Relaxed structures: Co2Al5

One point defect at a time was put into Co2Al5: Al vacancy (next to 6 Al and 6 Co); Co vacancy (12-fold site). The perfect cell has 28 atoms. Its lattice was held, and the atoms relaxed.

Co2Al5 (P63/mmc), relaxed in rev-vdW-DF2 (CP2K):
{"group": "P6_3/mmc", "cell": {"a": 7.64, "c": 7.555}, "sites": [["Al", "2a", 0, 0, 0], ["Al", "6h", 0.0643, 0.5321, 0.25], ["Al", "12k", 0.1939, 0.3878, 0.5606], ["Co", "2d", "1/3", "2/3", 0.75], ["Co", "6h", 0.1271, 0.2542, 0.25]]}

A neutral Al vacancy (next to 6 Al and 6 Co) in Co2Al5 (P63/mmc), 28-atom cell, relaxed in PBEsol (GPAW):
{"group": "P-3m1", "cell": {"a": 7.624, "c": 7.536}, "sites": [["Al", "1b", 0, 0, 0.5], ["Al", "6i", 0.0685, 0.5342, 0.2409], ["Al", "6i", 0.1807, 0.3614, 0.9327], ["Al", "6i", 0.1969, 0.3937, 0.5601], ["Co", "2d", "1/3", "2/3", 0.7602], ["Co", "6i", 0.1271, 0.2543, 0.2557]]}

A neutral Al vacancy (next to 6 Al and 6 Co) in Co2Al5 (P63/mmc), 28-atom cell, relaxed in rev-vdW-DF2 (CP2K):
{"group": "P-3m1", "cell": {"a": 7.64, "c": 7.555}, "sites": [["Al", "1b", 0, 0, 0.5], ["Al", "6i", 0.0681, 0.5341, 0.2412], ["Al", "6i", 0.1801, 0.3601, 0.9321], ["Al", "6i", 0.1966, 0.3933, 0.5601], ["Co", "2d", "1/3", "2/3", 0.76], ["Co", "6i", 0.1274, 0.2548, 0.2561]]}

A neutral Co vacancy (12-fold site) in Co2Al5 (P63/mmc), 28-atom cell, relaxed in PBEsol (GPAW):
{"group": "Amm2", "cell": {"a": 7.536, "b": 7.624, "c": 13.204}, "sites": [["Al", "2a", 0, 0, 0.4643], ["Al", "2b", 0.5, 0, 0.5307], ["Al", "4c", 0.1864, 0, 0.8079], ["Al", "4c", 0.2432, 0, 0.0015], ["Al", "4c", 0.3063, 0, 0.1983], ["Al", "4d", 0, 0.193, 0.262], ["Al", "4e", 0.5, 0.2033, 0.7349], ["Al", "8f", 0.1967, 0.1994, 0.5964], ["Al", "8f", 0.3093, 0.2089, 0.4025], ["Co", "2a", 0, 0, 0.6673], ["Co", "2b", 0.5, 0, 0.3349], ["Co", "2b", 0.5, 0, 0.8735], ["Co", "4d", 0, 0.1924, 0.9343], ["Co", "4e", 0.5, 0.1864, 0.0645]]}

A neutral Co vacancy (12-fold site) in Co2Al5 (P63/mmc), 28-atom cell, relaxed in rev-vdW-DF2 (CP2K):
{"group": "Amm2", "cell": {"a": 7.555, "b": 7.64, "c": 13.232}, "sites": [["Al", "2a", 0, 0, 0.4648], ["Al", "2b", 0.5, 0, 0.5304], ["Al", "4c", 0.1859, 0, 0.8082], ["Al", "4c", 0.2439, 0, 0.0014], ["Al", "4c", 0.3048, 0, 0.1983], ["Al", "4d", 0, 0.1927, 0.2617], ["Al", "4e", 0.5, 0.2042, 0.735], ["Al", "8f", 0.1966, 0.2001, 0.5963], ["Al", "8f", 0.3094, 0.2093, 0.4027], ["Co", "2a", 0, 0, 0.6671], ["Co", "2b", 0.5, 0, 0.3347], ["Co", "2b", 0.5, 0, 0.8729], ["Co", "4d", 0, 0.1928, 0.9345], ["Co", "4e", 0.5, 0.1874, 0.0645]]}
